Orthorhombic Ta3Zr5Si8 from first principles

Ta3Zr5Si8 was derived from Ta3Ti5Si8 (Pmm2; itself made from TiSi by substitution) by replacing Ti by Zr.

Structure relaxed by PBE in a DFT program. Relaxed separately: the machine-learned potential PET-OMat-S.

Computing times, on virtual CPUs of a shared Intel Xeon (Granite Rapids) server
Method | k-points | One run
PBE | 8×4×3 | 3 min on 1 CPU
PET-OMat-S | n/a | under 1 s on 1 CPU
One run is the wall time to compute the 16-atom cell from scratch, at fixed geometry with those k-points, plus any analysis of its bands, orbitals and charges, which differs between methods.

A machine-learned potential finds that this structure, once disturbed, distorts and gains at least 188 meV per atom. The density of states is a broadened average over interpolated bands, and can be 20% or more from the value at the Fermi level itself.

Formation energy (eV/atom): PBE gives −0.419, PET-OMat-S gives −0.423
Volume per atom (Å³): PBE gives 17.51, PET-OMat-S gives 17.53
Density of states within 0.4 eV of E_F (states/eV per atom): PBE gives 0.52

It has no band gap in PBE, and the states at the Fermi level are mainly Zr d and Ta d.

At 0 K, PET-OMat-S finds it unstable, with imaginary vibration at the zone centre (down to 66i cm⁻¹).

Orthorhombic, Pmm2 (No. 25), with a = 3.750 Å, b = 7.556 Å, c = 9.886 Å
Si 2g (0, 0.251, 0.284), 2h (1/2, 0.244, 0.044), 2g (0, 0.250, 0.740), 2h (1/2, 0.249, 0.545)
Zr 1b (0, 1/2, 0.016), 1b (0, 1/2, 0.506), 1d (1/2, 1/2, 0.770), 1c (1/2, 0, 0.796), 1a (0, 0, 0.516)
Ta 1d (1/2, 1/2, 0.253), 1c (1/2, 0, 0.269), 1a (0, 0, 0.052)